Orthorhombic Sn3PbSe2Te2 from first principles

Sn3PbSe2Te2 was built from Pb2SeTe (I41/amd; itself made from PbTe by substitution) by replacing 75% of the Pb by Sn in an ordered pattern.

How was it computed?
The geometry is from r2SCAN (VASP, 450 eV cutoff) under symmetry constraints. Values from PBEsol (GPAW) follow a separate relaxation.

Computing times, on virtual CPUs of a shared Intel Xeon server
Method | k-points | One run
r2SCAN (VASP) | 6×6×6 | not given
PBEsol (GPAW) | 6×6×6 | 4.4 min on 2 CPUs
TPSSh (VASP) | 3×3×3 | not given
HSE06 (VASP) | 3×3×3 | not given
One run is the wall time to compute the 8-atom cell from scratch, at fixed geometry with those k-points, plus any analysis of its bands, orbitals and charges, which differs between methods.

A machine-learned potential finds that this structure, once disturbed, distorts and gains at least 6 meV per atom. Spin-orbit coupling is left out of the properties listed below, though the crystal holds Pb and Te. Optical values are for the mean permittivity over polarisations, from direct transitions, broadened by 0.1 eV or more, and lack excitons, local fields and phonons. They have a k-mesh of their own (10×10×10), which can leave them a few per cent off. The onset of absorption is not the band gap. In tests on known crystals, it was typically 23% too low in PBEsol and 8% too low in r2SCAN. In tests on known crystals, the index and extinction at 193 nm were typically 0.1 off, and at times 0.6. A method whose gap is too narrow can find absorption in a crystal that is really transparent at that wavelength.

Where are the atoms?
The crystal is orthorhombic (Imm2). Its primitive cell in extended XYZ format, in Å:
8
Lattice="-3.125 3.1351 6.2876 3.125 -3.1351 6.2876 3.125 3.1351 -6.2876" pbc="T T T"
Se 0 3.135 3.014
Se 0 0 0.004
Te 3.125 0 3.014
Te 0 0 6.176
Sn 0 3.135 0.219
Sn 3.125 0 0.004
Sn 0 0 3.086
Pb 0 0 9.633

Sn has 3 Se at 2.80 to 3.28 and 3 Te at 3.01 to 3.49 Å.

What does the calculation predict?
Property | r2SCAN | PBEsol
Band gap (eV) | 0.16 | 0.00
Formation energy (eV/atom) | −0.377 | −0.358
Volume per atom (Å³) | 30.80 | 29.20
Onset of strong absorption (10 per μm), in eV | 0.95 | n/a
Reflectance at 589 nm (%) | 61.0 | 70.9
Refractive index at 589 nm | 4.73 | 4.03
Extinction coefficient at 193 nm | 1.60 | 1.93

The r2SCAN gap is so narrow that the bands may be crossed or inverted.